Relaxed structures: Rb2ZnAsH

In Rb2ZnAsH, one Zn atom in 6 was replaced by Al or Ga. All runs used one cell of 30 atoms, in which the atoms and the lattice relaxed.

Rb2ZnAsH (P21/m), relaxed in r2SCAN+D3(BJ)-ATM:
{"group": "P2_1/m", "cell": {"a": 7.145, "b": 4.185, "c": 9.908, "beta": 109.69}, "sites": [["As", "2e", 0.3604, 0.25, 0.7146], ["H", "2e", 0.2102, 0.25, 0.1775], ["Rb", "2e", 0.189, 0.75, 0.4051], ["Rb", "2e", 0.2196, 0.75, 0.9529], ["Zn", "2e", 0.4614, 0.25, 0.2448]]}

Al substituting for Zn in Rb2ZnAsH (P21/m), 1 in 6, spin-polarized, relaxed in HSE06:
30
Lattice="7.1959 -4.2194 -0.096 -3.6015 -0.0018 -9.6419 7.1975 8.4417 -0.0942" pbc="T T T"
Rb 1.808 5.276 -9.261
Rb 1.789 1.126 -9.172
Rb 8.992 5.198 -9.241
H 4.44 -3.188 -8.076
H 4.437 1.072 -8.108
H 4.428 5.287 -8.063
Zn 6.02 1.055 -7.478
Zn -1.167 1.05 -7.361
Zn 6.012 5.284 -7.422
As 7.174 -1.047 -7.125
As 7.154 3.166 -7.047
As -0.03 -1.062 -6.918
Rb 10.732 3.179 -5.895
Rb 3.612 -1.067 -5.802
Rb 3.528 3.165 -5.803
Rb 7.351 1.12 -4.196
Rb 0.195 0.989 -4.087
Rb 7.299 5.278 -4.063
As 10.852 5.303 -2.874
As 3.656 1.022 -2.789
As 3.612 5.279 -2.834
Al 4.968 -1.06 -2.479
Zn 11.988 3.167 -2.527
Zn 4.768 3.166 -2.424
H 6.351 3.193 -1.787
H 6.375 7.36 -1.798
H 5.86 -1.064 -1.045
Rb 8.84 -1.053 -0.674
Rb 8.977 3.165 -0.618
Rb 1.857 -1.053 -0.516

Al substituting for Zn in Rb2ZnAsH (P21/m), 1 in 6, spin-polarized, relaxed in PBEsol:
30
Lattice="7.0953 -4.1643 -0.0736 -3.5793 -0.0023 -9.4706 7.0985 8.334 -0.0717" pbc="T T T"
Rb 8.84 5.128 -9.055
Rb 1.754 5.209 -9.091
Rb 1.734 1.114 -9.001
H 4.342 -3.144 -7.901
H 4.342 1.059 -7.933
H 4.332 5.215 -7.893
Zn 5.904 1.044 -7.311
Zn 5.898 5.214 -7.269
Zn -1.184 1.036 -7.223
As 7.053 -1.033 -6.941
As 7.041 3.127 -6.884
As -0.043 -1.05 -6.795
Rb 10.574 3.138 -5.762
Rb 3.549 -1.052 -5.696
Rb 3.472 3.128 -5.691
Rb 7.233 1.116 -4.082
Rb 0.174 0.963 -4.001
Rb 7.171 5.211 -3.96
As 3.55 5.213 -2.776
As 10.677 5.221 -2.797
As 3.585 1.024 -2.734
Al 4.894 -1.047 -2.435
Zn 4.705 3.133 -2.367
Zn 11.821 3.121 -2.447
H 6.29 7.267 -1.755
H 6.268 3.156 -1.744
H 5.841 -1.049 -1.021
Rb 8.727 -1.032 -0.615
Rb 8.85 3.12 -0.564
Rb 1.824 -1.039 -0.493

Al substituting for Zn in Rb2ZnAsH (P21/m), 1 in 6, spin-polarized, relaxed in r2SCAN:
30
Lattice="7.1651 -4.1878 -0.087 -3.5976 -0.002 -9.5946 7.1677 8.3801 -0.0853" pbc="T T T"
Rb 1.79 5.238 -9.213
Rb 8.946 5.15 -9.186
Rb 1.772 1.128 -9.123
H 4.424 -3.164 -8.02
H 4.418 1.065 -8.049
H 4.41 5.248 -8.005
Zn 5.981 1.049 -7.427
Zn 5.977 5.244 -7.378
Zn -1.172 1.042 -7.322
As 7.125 -1.037 -7.066
As 7.109 3.143 -6.998
As -0.04 -1.055 -6.889
Rb 10.686 3.156 -5.858
Rb 3.589 -1.059 -5.782
Rb 3.512 3.144 -5.773
Rb 7.315 1.124 -4.156
Rb 0.188 0.971 -4.059
Rb 7.256 5.239 -4.026
As 3.638 1.024 -2.771
As 3.602 5.241 -2.814
As 10.805 5.254 -2.849
Al 4.946 -1.052 -2.466
Zn 11.935 3.14 -2.501
Zn 4.746 3.146 -2.407
H 6.311 3.168 -1.781
H 6.335 7.308 -1.792
H 5.851 -1.056 -1.042
Rb 8.8 -1.042 -0.652
Rb 8.935 3.142 -0.597
Rb 1.839 -1.046 -0.504

Al substituting for Zn in Rb2ZnAsH (P21/m), 1 in 6, spin-polarized, relaxed in r2SCAN+D3(BJ)-ATM:
30
Lattice="7.1098 -4.1705 -0.0741 -3.5862 -0.0021 -9.5082 7.1126 8.3457 -0.0724" pbc="T T T"
Rb 8.868 5.131 -9.086
Rb 1.769 5.219 -9.125
Rb 1.751 1.119 -9.035
H 4.362 1.059 -7.96
H 4.366 -3.148 -7.931
H 4.352 5.224 -7.919
Zn 5.92 1.044 -7.339
Zn 5.914 5.222 -7.292
Zn -1.178 1.039 -7.249
As 7.065 -1.033 -6.98
As 7.047 3.131 -6.912
As -0.047 -1.051 -6.819
Rb 10.584 3.145 -5.787
Rb 3.541 -1.053 -5.727
Rb 3.466 3.13 -5.716
Rb 7.256 1.119 -4.093
Rb 0.184 0.966 -4.009
Rb 7.198 5.217 -3.968
As 3.565 5.219 -2.785
As 10.706 5.233 -2.805
As 3.598 1.02 -2.739
Zn 11.842 3.129 -2.461
Al 4.906 -1.049 -2.447
Zn 4.711 3.133 -2.379
H 6.272 3.155 -1.757
H 6.293 7.281 -1.766
H 5.83 -1.052 -1.036
Rb 8.729 -1.036 -0.63
Rb 8.857 3.126 -0.572
Rb 1.816 -1.041 -0.495

Ga substituting for Zn in Rb2ZnAsH (P21/m), 1 in 6, spin-polarized, relaxed in HSE06:
30
Lattice="7.195 -4.2216 -0.0811 -3.6204 -0.0013 -9.6237 7.1955 8.444 -0.0795" pbc="T T T"
Rb 1.768 1.101 -9.159
Rb 8.971 5.222 -9.219
Rb 1.795 5.282 -9.229
H 4.426 1.07 -8.065
H 4.428 -3.186 -8.044
H 4.419 5.285 -8.031
Zn 6.01 1.055 -7.433
Zn 6.001 5.285 -7.385
Zn -1.182 1.05 -7.337
As 7.165 -1.051 -7.082
As 7.144 3.167 -7.006
As -0.042 -1.059 -6.892
Rb 10.71 3.174 -5.861
Rb 3.509 3.168 -5.783
Rb 3.597 -1.065 -5.747
Rb 0.149 1.005 -4.054
Rb 7.317 1.107 -4.144
Rb 7.283 5.279 -4.034
As 3.629 1.034 -2.768
As 3.594 5.28 -2.809
As 10.83 5.292 -2.84
Ga 4.97 -1.059 -2.527
Zn 11.973 3.163 -2.491
Zn 4.756 3.169 -2.404
H 6.342 3.186 -1.779
H 6.364 7.366 -1.786
H 5.932 -1.061 -1.134
Rb 8.863 -1.049 -0.619
Rb 8.964 3.162 -0.58
Rb 1.87 -1.056 -0.52

Ga substituting for Zn in Rb2ZnAsH (P21/m), 1 in 6, spin-polarized, relaxed in PBEsol:
30
Lattice="7.0953 -4.1641 -0.0547 -3.6039 -0.0019 -9.4509 7.0972 8.3313 -0.0529" pbc="T T T"
Rb 1.739 5.213 -9.057
Rb 1.712 1.08 -8.989
Rb 8.816 5.156 -9.028
H 4.326 -3.137 -7.859
H 4.329 1.053 -7.879
H 4.32 5.21 -7.853
Zn 5.895 1.042 -7.257
Zn -1.201 1.037 -7.194
Zn 5.885 5.212 -7.224
As 7.046 -1.037 -6.894
As -0.06 -1.047 -6.764
As 7.03 3.126 -6.837
Rb 3.451 3.127 -5.668
Rb 10.548 3.132 -5.72
Rb 3.526 -1.049 -5.643
Rb 0.121 0.984 -3.958
Rb 7.194 1.096 -4.017
Rb 7.152 5.208 -3.922
As 10.651 5.211 -2.753
As 3.555 1.033 -2.71
As 3.533 5.21 -2.748
Ga 4.891 -1.045 -2.494
Zn 11.803 3.119 -2.402
Zn 4.69 3.131 -2.341
H 6.257 3.146 -1.729
H 6.276 7.27 -1.736
H 5.922 -1.047 -1.147
Rb 1.832 -1.04 -0.491
Rb 8.755 -1.028 -0.548
Rb 8.836 3.113 -0.517

Ga substituting for Zn in Rb2ZnAsH (P21/m), 1 in 6, spin-polarized, relaxed in r2SCAN:
30
Lattice="7.1651 -4.189 -0.0693 -3.6205 -0.0014 -9.5703 7.1665 8.3804 -0.068" pbc="T T T"
Rb 1.776 5.243 -9.174
Rb 8.925 5.18 -9.158
Rb 1.751 1.095 -9.107
H 4.409 -3.161 -7.978
H 4.405 1.061 -7.995
H 4.399 5.245 -7.964
Zn 5.971 1.048 -7.371
Zn -1.188 1.043 -7.291
Zn 5.965 5.244 -7.33
As 7.117 -1.041 -7.015
As -0.057 -1.053 -6.856
As 7.098 3.144 -6.948
Rb 10.661 3.151 -5.817
Rb 3.57 -1.056 -5.724
Rb 3.49 3.145 -5.749
Rb 7.278 1.106 -4.092
Rb 0.137 0.991 -4.016
Rb 7.239 5.239 -3.99
As 3.586 5.241 -2.787
As 10.778 5.244 -2.807
As 3.607 1.035 -2.745
Ga 4.947 -1.05 -2.52
Zn 11.919 3.138 -2.458
Zn 4.733 3.147 -2.382
H 6.302 3.161 -1.768
H 6.323 7.311 -1.774
H 5.93 -1.053 -1.151
Rb 8.827 -1.037 -0.589
Rb 8.921 3.136 -0.552
Rb 1.85 -1.048 -0.505

Ga substituting for Zn in Rb2ZnAsH (P21/m), 1 in 6, spin-polarized, relaxed in r2SCAN+D3(BJ)-ATM:
30
Lattice="7.1102 -4.1701 -0.0549 -3.6115 -0.0019 -9.4831 7.1119 8.343 -0.053" pbc="T T T"
Rb 1.753 5.222 -9.086
Rb 8.842 5.163 -9.057
Rb 1.726 1.08 -9.021
H 4.35 -3.139 -7.882
H 4.35 1.052 -7.9
H 4.341 5.218 -7.874
Zn 5.912 1.042 -7.279
Zn -1.196 1.04 -7.215
Zn 5.901 5.219 -7.242
As 7.059 -1.038 -6.927
As 7.037 3.13 -6.86
As -0.064 -1.048 -6.783
Rb 3.52 -1.05 -5.67
Rb 3.447 3.129 -5.69
Rb 10.56 3.138 -5.741
Rb 0.131 0.987 -3.963
Rb 7.218 1.098 -4.025
Rb 7.177 5.215 -3.927
As 3.543 5.216 -2.757
As 10.679 5.22 -2.757
As 3.565 1.033 -2.712
Ga 4.9 -1.046 -2.507
Zn 4.697 3.132 -2.353
Zn 11.824 3.126 -2.413
H 6.261 3.143 -1.742
H 6.279 7.287 -1.747
H 5.914 -1.05 -1.162
Rb 8.762 -1.03 -0.558
Rb 1.826 -1.042 -0.493
Rb 8.844 3.118 -0.522
